Relaxed structures: YVO4

The amount of Cd in YVO4 was varied, by putting it in place of one Y atom in cells of 36 and 24 atoms. In each cell the atoms and the lattice relaxed.

YVO4 (I41/amd), relaxed in rSCAN (GPAW):
{"group": "I4_1/amd", "origin": 2, "cell": {"a": 7.11, "c": 6.275}, "sites": [["O", "16h", 0, 0.0656, 0.7012], ["V", "4a", 0, 0.25, 0.875], ["Y", "4b", 0, 0.25, 0.375]]}

YVO4 (I41/amd), relaxed in PBE+U (SIESTA):
{"group": "I4_1/amd", "origin": 2, "cell": {"a": 7.194, "c": 6.351}, "sites": [["O", "16h", 0, 0.0655, 0.6999], ["V", "4a", 0, 0.25, 0.875], ["Y", "4b", 0, 0.25, 0.375]]}

Cd substituting for Y in YVO4 (I41/amd), 16.7% Cd, spin-polarized, relaxed in PBEsol (Quantum ESPRESSO):
{"group": "I-4m2", "cell": {"a": 7.11, "c": 18.797}, "sites": [["Cd", "2a", 0, 0, 0], ["O", "8i", 0, 0.1844, 0.5582], ["O", "8i", 0, 0.1851, 0.2265], ["O", "8i", 0, 0.1925, 0.8855], ["O", "8i", 0, 0.3145, 0.6922], ["O", "8i", 0, 0.3148, 0.359], ["O", "8i", 0, 0.3161, 0.0242], ["V", "2b", 0, 0, 0.5], ["V", "2d", 0, 0.5, 0.75], ["V", "4e", 0, 0, 0.1679], ["V", "4f", 0, 0.5, 0.0823], ["Y", "2c", 0, 0.5, 0.25], ["Y", "4e", 0, 0, 0.3338], ["Y", "4f", 0, 0.5, 0.5828]]}

Cd substituting for Y in YVO4 (I41/amd), 16.7% Cd, spin-polarized, relaxed in PBE+U (SIESTA):
{"group": "I-4m2", "cell": {"a": 7.201, "c": 19.138}, "sites": [["Cd", "2a", 0, 0, 0], ["O", "8i", 0, 0.1841, 0.5583], ["O", "8i", 0, 0.1849, 0.2267], ["O", "8i", 0, 0.1925, 0.8852], ["O", "8i", 0, 0.3146, 0.6923], ["O", "8i", 0, 0.315, 0.3588], ["O", "8i", 0, 0.3174, 0.0242], ["V", "2b", 0, 0, 0.5], ["V", "2d", 0, 0.5, 0.75], ["V", "4e", 0, 0, 0.168], ["V", "4f", 0, 0.5, 0.0825], ["Y", "2c", 0, 0.5, 0.25], ["Y", "4e", 0, 0, 0.3338], ["Y", "4f", 0, 0.5, 0.5827]]}

Cd substituting for Y in YVO4 (I41/amd), 25% Cd, spin-polarized, relaxed in PBEsol (Quantum ESPRESSO):
{"group": "P-4m2", "cell": {"a": 7.118, "c": 6.266}, "sites": [["Cd", "1a", 0, 0, 0], ["O", "4j", 0, 0.1926, 0.662], ["O", "4j", 0, 0.3164, 0.0754], ["O", "4k", 0.1859, 0.5, 0.4248], ["O", "4k", 0.3156, 0.5, 0.8256], ["V", "1b", 0.5, 0.5, 0], ["V", "1d", 0, 0, 0.5], ["V", "2g", 0, 0.5, 0.2491], ["Y", "1c", 0.5, 0.5, 0.5], ["Y", "2g", 0, 0.5, 0.7511]]}

Cd substituting for Y in YVO4 (I41/amd), 25% Cd, spin-polarized, relaxed in rSCAN (GPAW) (doubtful):
{"group": "P-4m2", "cell": {"a": 7.115, "c": 6.3}, "sites": [["Cd", "1a", 0, 0, 0], ["O", "4j", 0, 0.1915, 0.662], ["O", "4j", 0, 0.3165, 0.0775], ["O", "4k", 0.1857, 0.5, 0.4242], ["O", "4k", 0.3157, 0.5, 0.8269], ["V", "1b", 0.5, 0.5, 0], ["V", "1d", 0, 0, 0.5], ["V", "2g", 0, 0.5, 0.2496], ["Y", "1c", 0.5, 0.5, 0.5], ["Y", "2g", 0, 0.5, 0.7517]]}

Cd substituting for Y in YVO4 (I41/amd), 25% Cd, spin-polarized, relaxed in PBE+U (SIESTA) (doubtful):
{"group": "P-4m2", "cell": {"a": 7.213, "c": 6.382}, "sites": [["Cd", "1a", 0, 0, 0], ["O", "4j", 0, 0.1928, 0.6611], ["O", "4j", 0, 0.3177, 0.0758], ["O", "4k", 0.1859, 0.5, 0.4255], ["O", "4k", 0.3159, 0.5, 0.8257], ["V", "1b", 0.5, 0.5, 0], ["V", "1d", 0, 0, 0.5], ["V", "2g", 0, 0.5, 0.2506], ["Y", "1c", 0.5, 0.5, 0.5], ["Y", "2g", 0, 0.5, 0.7525]]}
